Relaxed structures: NbSiC2

In NbSiC2, one C atom in 16 (next to 4 Si) was replaced by N, P or As. All runs used one cell of 32 atoms, in which the atoms and the lattice relaxed.

N substituting for C (next to 4 Si) in NbSiC2 (P3m1), 1 in 16, relaxed in PBE (VASP):
{"group": "P3m1", "cell": {"a": 6.4, "c": 11.06}, "sites": [["C", "1b", "1/3", "2/3", 0.0265], ["C", "1b", "1/3", "2/3", 0.4771], ["C", "1c", "2/3", "1/3", 0.7519], ["C", "3d", 0.0017, 0.5009, 0.2528], ["C", "3d", 0.1672, 0.3345, 0.7519], ["C", "3d", 0.3325, 0.1662, 0.4748], ["C", "3d", 0.3326, 0.1663, 0.0292], ["N", "1a", 0, 0, 0.2533], ["Nb", "1b", "1/3", "2/3", 0.6748], ["Nb", "1c", "2/3", "1/3", 0.9394], ["Nb", "3d", 0.1658, 0.3317, 0.9402], ["Nb", "3d", 0.3327, 0.1664, 0.676], ["Si", "1a", 0, 0, 0.4325], ["Si", "1b", "1/3", "2/3", 0.1979], ["Si", "3d", 0.0005, 0.5003, 0.4285], ["Si", "3d", 0.338, 0.169, 0.1981]]}

P substituting for C (next to 4 Si) in NbSiC2 (P3m1), 1 in 16, relaxed in PBE (VASP):
{"group": "P3m1", "cell": {"a": 6.505, "c": 11.126}, "sites": [["C", "1b", "1/3", "2/3", 0.0244], ["C", "1b", "1/3", "2/3", 0.4747], ["C", "1c", "2/3", "1/3", 0.7491], ["C", "3d", 0.1697, 0.3393, 0.7513], ["C", "3d", 0.337, 0.1685, 0.0212], ["C", "3d", 0.3402, 0.1701, 0.4831], ["C", "3d", 0.5007, 0.0015, 0.2514], ["Nb", "1b", "1/3", "2/3", 0.6748], ["Nb", "1c", "2/3", "1/3", 0.9354], ["Nb", "3d", 0.1664, 0.3329, 0.9388], ["Nb", "3d", 0.332, 0.166, 0.6812], ["P", "1a", 0, 0, 0.2565], ["Si", "1a", 0, 0, 0.4608], ["Si", "1b", "1/3", "2/3", 0.1962], ["Si", "3d", 0.3676, 0.1838, 0.189], ["Si", "3d", 0.5006, 0.0013, 0.4294]]}

As substituting for C (next to 4 Si) in NbSiC2 (P3m1), 1 in 16, relaxed in PBE (VASP):
{"group": "P3m1", "cell": {"a": 6.532, "c": 11.132}, "sites": [["As", "1a", 0, 0, 0.2593], ["C", "1b", "1/3", "2/3", 0.0239], ["C", "1b", "1/3", "2/3", 0.474], ["C", "1c", "2/3", "1/3", 0.7492], ["C", "3d", 0.1703, 0.3406, 0.7509], ["C", "3d", 0.337, 0.1685, 0.0194], ["C", "3d", 0.3427, 0.1713, 0.4848], ["C", "3d", 0.5011, 0.0023, 0.2507], ["Nb", "1b", "1/3", "2/3", 0.6747], ["Nb", "1c", "2/3", "1/3", 0.9349], ["Nb", "3d", 0.1666, 0.3332, 0.9382], ["Nb", "3d", 0.3319, 0.166, 0.6821], ["Si", "1a", 0, 0, 0.4701], ["Si", "1b", "1/3", "2/3", 0.1957], ["Si", "3d", 0.374, 0.187, 0.1868], ["Si", "3d", 0.5009, 0.0017, 0.4292]]}
